Trigonal CrMo2N3 from first principles

CrMo2N3 was built from WMo2N3 (P-3m1; itself made from MoN by substitution) by replacing W by Cr.

We optimised the atoms and lattice with plane-wave PBEsol in VASP, keeping the symmetry. For comparison we relaxed it with the machine-learned potential MACE-MPA-0 and r2SCAN (VASP).

Computing times, on virtual CPUs of a shared server
Method | k-points | One run
PBEsol (VASP) | 12×12×2 | 2.8 min on 2 CPUs
r2SCAN (VASP) | 12×12×2 | 3.1 min on 8 CPUs
MACE-MPA-0 | n/a | under 1 s on 1 CPU
One run is the wall time to compute the 12-atom cell from scratch, at fixed geometry with those k-points, plus any analysis of its bands, orbitals and charges, which differs between methods.

A machine-learned potential finds that this structure, once disturbed, distorts and gains at least 9 meV per atom. The properties listed below are for a state with no moment on Cr. The density of states is a broadened average over interpolated bands, and can be 20% or more from the value at the Fermi level itself.

{"space_group": "P-3m1 (No. 164)", "abc_angstrom": [2.791, 2.791, 16.336], "angles": [90, 90, 120], "sites": [["N", "2d", 0.6667, 0.3333, 0.0875], ["N", "2d", 0.3333, 0.6667, 0.2619], ["N", "2d", 0.6667, 0.3333, 0.4125], ["Mo", "1a", 0, 0, 0], ["Mo", "2c", 0, 0, 0.1746], ["Mo", "1b", 0, 0, 0.5], ["Cr", "2c", 0, 0, 0.3368]]}

Property | PBEsol | MACE-MPA-0 | r2SCAN
Formation energy (eV/atom) | −0.643 | −0.419 | n/a
Volume per atom (Å³) | 9.18 | 9.51 | 9.39
Bulk modulus (GPa) | n/a | 412 | n/a
Density of states within 0.4 eV of E_F (states/eV per atom) | 0.60 | n/a | 0.60

It has no band gap in PBEsol, and the states at the Fermi level are mainly Cr d and Mo d. Local-orbital LDA in the program SIESTA disagrees on the formation energy, giving −1.068 eV/atom.

At 0 K, MACE-MPA-0 finds no imaginary vibration in a supercell of 48 atoms.